Relaxed structures: Ga3AlN2P2

In Ga3AlN2P2, every P atom was replaced by As or Sb. Each began in the structure of Ga3AlN2P2, and the atoms and the lattice relaxed within its symmetry.

Ga3AlN2P2 (Cm), relaxed in PBEsol:
{"group": "Cm", "cell": {"a": 11.576, "b": 3.507, "c": 6.104, "beta": 100.42}, "sites": [["Al", "2a", 0.2369, 0, 0.7917], ["Ga", "2a", 0.0195, 0, 0.0384], ["Ga", "2a", 0.2613, 0.5, 0.2235], ["Ga", "2a", 0.4808, 0, 0.4573], ["N", "2a", 0.1948, 0, 0.0755], ["N", "2a", 0.4339, 0.5, 0.2946], ["P", "2a", 0.1829, 0.5, 0.5495], ["P", "2a", 0.4399, 0, 0.8196]]}

Ga3AlN2As2 (Cm), relaxed in PBEsol:
{"group": "Cm", "cell": {"a": 11.773, "b": 3.574, "c": 6.251, "beta": 100.37}, "sites": [["Al", "2a", 0.234, 0, 0.8004], ["As", "2a", 0.1828, 0.5, 0.5482], ["As", "2a", 0.44, 0, 0.8188], ["Ga", "2a", 0.0231, 0, 0.0465], ["Ga", "2a", 0.2635, 0.5, 0.2187], ["Ga", "2a", 0.4774, 0, 0.4473], ["N", "2a", 0.1958, 0, 0.0798], ["N", "2a", 0.4333, 0.5, 0.2904]]}

Ga3AlN2Sb2 (Cm), relaxed in PBEsol:
{"group": "Cm", "cell": {"a": 12.12, "b": 3.644, "c": 6.732, "beta": 99.61}, "sites": [["Al", "2a", 0.2272, 0, 0.8301], ["Ga", "2a", 0.0297, 0, 0.0652], ["Ga", "2a", 0.2672, 0.5, 0.2089], ["Ga", "2a", 0.4712, 0, 0.4199], ["N", "2a", 0.1969, 0, 0.0934], ["N", "2a", 0.4324, 0.5, 0.2777], ["Sb", "2a", 0.1855, 0.5, 0.5484], ["Sb", "2a", 0.4397, 0, 0.8065]]}

Ga3AlN2As2 (Cm), held on the lattice of Ga3AlN2P2, relaxed in PBEsol:
{"group": "Cm", "cell": {"a": 11.576, "b": 3.507, "c": 6.104, "beta": 100.42}, "sites": [["Al", "2a", 0.2338, 0, 0.7992], ["As", "2a", 0.1823, 0.5, 0.5461], ["As", "2a", 0.4399, 0, 0.8188], ["Ga", "2a", 0.0243, 0, 0.0481], ["Ga", "2a", 0.2636, 0.5, 0.2172], ["Ga", "2a", 0.4763, 0, 0.447], ["N", "2a", 0.1966, 0, 0.0822], ["N", "2a", 0.4333, 0.5, 0.2913]]}
